Relaxed structures: MgTi2O5

In MgTi2O5, every Ti atom was replaced by Zr or Hf. Each began in the structure of MgTi2O5, and the atoms and the lattice relaxed within its symmetry.

MgHf2O5 (Cmcm), relaxed in PBE (Quantum ESPRESSO):
{"group": "Cmcm", "cell": {"a": 3.987, "b": 10.384, "c": 10.502}, "sites": [["Hf", "8f", 0, 0.137, 0.0679], ["Mg", "4c", 0, 0.1847, 0.75], ["O", "4c", 0, 0.2269, 0.25], ["O", "8f", 0, 0.0489, 0.6131], ["O", "8f", 0, 0.3066, 0.5663]]}

MgHf2O5 (Cmcm), held on the lattice of MgTi2O5, relaxed in PBE (Quantum ESPRESSO):
{"group": "Cmcm", "cell": {"a": 3.753, "b": 9.814, "c": 10.123}, "sites": [["Hf", "8f", 0, 0.136, 0.0705], ["Mg", "4c", 0, 0.19, 0.75], ["O", "4c", 0, 0.2365, 0.25], ["O", "8f", 0, 0.0529, 0.617], ["O", "8f", 0, 0.3055, 0.5706]]}
